Relaxed structures: TaNbWP3

In TaNbWP3, one Ta atom in 4 was replaced by V or Pb. All runs used one cell of 24 atoms, in which the atoms and the lattice relaxed.

V substituting for Ta in TaNbWP3 (P3m1), 1 in 4, relaxed in PBE (GPAW):
{"group": "P3m1", "cell": {"a": 6.571, "c": 9.834}, "sites": [["Nb", "1c", "2/3", "1/3", 0.1633], ["Nb", "3d", 0.1669, 0.3339, 0.1654], ["P", "1a", 0, 0, 0.3339], ["P", "1a", 0, 0, 0.6725], ["P", "1a", 0, 0, 0.9935], ["P", "3d", 0.0011, 0.5005, 0.9946], ["P", "3d", 0.5035, 0.007, 0.6689], ["P", "3d", 0.5035, 0.0071, 0.3362], ["Ta", "3d", 0.1669, 0.3339, 0.5028], ["V", "1c", "2/3", "1/3", 0.5033], ["W", "1c", "2/3", "1/3", 0.8334], ["W", "3d", 0.1685, 0.337, 0.832]]}

Pb substituting for Ta in TaNbWP3 (P3m1), 1 in 4, relaxed in PBE (GPAW):
{"group": "P3m1", "cell": {"a": 6.655, "c": 10.053}, "sites": [["Nb", "1c", "2/3", "1/3", 0.1626], ["Nb", "3d", 0.1659, 0.3317, 0.1596], ["P", "1a", 0, 0, 0.3381], ["P", "1a", 0, 0, 0.6728], ["P", "1a", 0, 0, 0.9928], ["P", "3d", 0.0001, 0.5001, 0.9957], ["P", "3d", 0.0073, 0.5036, 0.6852], ["P", "3d", 0.0205, 0.5103, 0.3195], ["Pb", "1c", "2/3", "1/3", 0.4895], ["Ta", "3d", 0.1685, 0.3371, 0.5043], ["W", "1c", "2/3", "1/3", 0.8374], ["W", "3d", 0.1672, 0.3344, 0.838]]}
